Ir5Co2SiGe3 (P3m1)

This crystal was modelled from Ni5Co2SiGe3 (P3m1; itself made from Ni7Ge4 by substitution) by replacing Ni by Ir.

We optimised the atoms and lattice with plane-wave PBEsol in VASP, keeping the symmetry. We then ran r2SCAN (GPAW) on the result. For comparison we relaxed it with the machine-learned potential MACE-MPA-0.

Computing times, on virtual CPUs of a shared Intel Xeon server
Method | k-points | One run
PBEsol (VASP) | 9×9×3 | not given
v2-sregTM (VASP) | 9×9×3 | not given
r2SCAN (GPAW) | 9×9×3 | 2.8 min on 8 CPUs
MACE-MPA-0 | n/a | under 1 s on 1 CPU
One run is the wall time to compute the 11-atom cell from scratch, at fixed geometry with those k-points, plus any analysis of its bands, orbitals and charges, which differs between methods.

A machine-learned potential finds that this structure, once disturbed, distorts and gains at least 85 meV per atom. The properties listed below are for a state with no moment on Co. The density of states is a broadened average over interpolated bands, and can be 20% or more from the value at the Fermi level itself.

The crystal is trigonal (P3m1). Its primitive cell in POSCAR format:
Ir5Co2SiGe3
1.0
3.5126 2.028 0
-3.5126 2.028 0
0 0 10.9343
Si Co Ir Ge
1 2 5 3
Direct
0.3333 0.6667 0.9922
0 0 0.6269
0.6667 0.3333 0.5031
0 0 0.3765
0 0 0.8885
0 0 0.1121
0.3333 0.6667 0.2212
0.3333 0.6667 0.7606
0.6667 0.3333 0.2831
0.6667 0.3333 0.7188
0.3333 0.6667 0.517

Property | PBEsol | MACE-MPA-0 | r2SCAN
Formation energy (eV/atom) | −0.074 | −0.049 | n/a
Volume per atom (Å³) | 14.16 | 14.62 | n/a
Density of states within 0.4 eV of E_F (states/eV per atom) | 0.72 | n/a | 0.64

It has no band gap in PBEsol, and the states at the Fermi level are mainly Ir d and Co d.

At 0 K, MACE-MPA-0 finds a vibration that is very soft or unstable.